Cubic Ni3PdCd8 from first principles

Ni3PdCd8 was derived from PdAl2 (Fm-3m) by replacing Al by In, then replacing 75% of the Pd by Ni in an ordered pattern, then replacing In by Cd.

Our DFT code relaxed the cell in r2SCAN, with our DFT code's soft PAW datasets, plane waves to 500 eV, Gaussian smearing of 0.1 eV. A copy was also relaxed with PBEsol (our DFT code), the machine-learned potential MACE-MPA-0 and MS-PBEl (VASP).

Computing times, on virtual CPUs of a shared AMD EPYC server
Method | k-points | One run
r2SCAN (our DFT code) | 5×5×5 | 53 s on 1 CPU
PBEsol (our DFT code) | 5×5×5 | 28 s on 1 CPU
MS-PBEl (VASP) | 5×5×5 | not given
SCAN (VASP) | 5×5×5 | not given
MACE-MPA-0 | n/a | under 1 s on 1 CPU
One run is the wall time to compute the 12-atom cell from scratch, at fixed geometry with those k-points, plus any analysis of its bands, orbitals and charges, which differs between methods.

The properties listed below are for a state with no moment on Ni. MS-PBEl is a meta-GGA “made simple”, meant for molecules on metals. The density of states is a broadened average over interpolated bands, and can be 20% or more from the value at the Fermi level itself.

The crystal is cubic, Pm-3m (No. 221), with a = 6.181 Å. Its sites are Cd 8g (0.245, 0.245, 0.245); Ni 3d (0, 0, 1/2); Pd 1b (1/2, 1/2, 1/2).

Property | r2SCAN | PBEsol | MACE-MPA-0 | MS-PBEl
Formation energy (eV/atom) | 0.059 | 0.077 | 0.040 | 0.105
Volume per atom (Å³) | 19.68 | 19.20 | 20.63 | 19.79
Bulk modulus (GPa) | n/a | 85 | 63 | n/a
Density of states within 0.4 eV of E_F (states/eV per atom) | 0.43 | 0.45 | n/a | 0.46
Highest phonon at Γ (cm⁻¹) | 187 | 195 | 156 | n/a

It has no band gap in r2SCAN, and the states at the Fermi level are mainly Ni d, Cd p and Cd s.

At 0 K, r2SCAN finds no imaginary vibration at the zone centre. In r2SCAN it is unstable against its elements.